KAu2AsO4 (I222)

This crystal was built from KAg2AsO4 (I222) by replacing Ag by Au.

We optimised the atoms and lattice with plane-wave PBEsol in VASP, keeping the symmetry. For comparison we relaxed it with the hybrid HSE06 (VASP), the machine-learned potential MACE-MPA-0 and r2SCAN (VASP).

Computing times, on virtual CPUs of a shared Intel Xeon server
Method | k-points | One run
PBEsol (VASP) | 6×6×6 | 2.1 min on 1 CPU
r2SCAN (VASP) | 6×6×6 | 4 min on 1 CPU
HSE12s (VASP) | 3×3×3 | 3.7 min on 4 CPUs
HSE06 (VASP) | 3×3×3 | 83 s on 16 CPUs
MACE-MPA-0 | n/a | under 1 s on 1 CPU
One run is the wall time to compute the 8-atom cell from scratch, at fixed geometry with those k-points, plus any analysis of its bands, orbitals and charges, which differs between methods. Semilocal runs correct the energies, forces and stresses of HSE06 (VASP) for a coarse k-mesh, and a single run's time leaves them out.

The HSE06 k-mesh is coarse, which can put its gap about 0.1 eV off.

The crystal is orthorhombic (I222). Its primitive cell in fractional coordinates:
a, b, c = 5.688, 5.688, 5.688 Å; α, β, γ = 121.59°, 108.18°, 99.45°
O 0.4978 0.5254 0.3194
O 0.206 0.1784 0.6806
O 0.5022 0.8216 0.0276
O 0.794 0.4746 0.9724
K 0 0 0
As 0.5 0.5 0
Au 0.6844 0.1844 0.5
Au 0.3156 0.8156 0.5

Property | Method and value
Band gap (eV) | PBEsol gives 0.24, HSE06 gives 1.71, r2SCAN gives 0.56
Formation energy (eV/atom) | PBEsol gives −0.824, HSE06 gives −0.847, MACE-MPA-0 gives −0.974, r2SCAN gives −0.927
Volume per atom (Å³) | PBEsol gives 17.03, HSE06 gives 18.24, MACE-MPA-0 gives 18.81, r2SCAN gives 17.21
Bulk modulus (GPa) | PBEsol gives 30, r2SCAN gives 34
Harmonic-mean electron mass (m_e) | HSE06 gives 0.501, r2SCAN gives 0.494
Harmonic-mean hole mass (m_e) | HSE06 gives 0.87, r2SCAN gives 0.81
Shear modulus (GPa) | PBEsol gives 8, r2SCAN gives 7
Debye temperature from elasticity (K) | PBEsol gives 139, r2SCAN gives 129

rMS-RPBEl in the program VASP has no result, as it relaxes the crystal to another structure.

At 0 K, PBEsol finds no imaginary vibration at the zone centre, though MACE-MPA-0 finds almost no stiffness against one strain.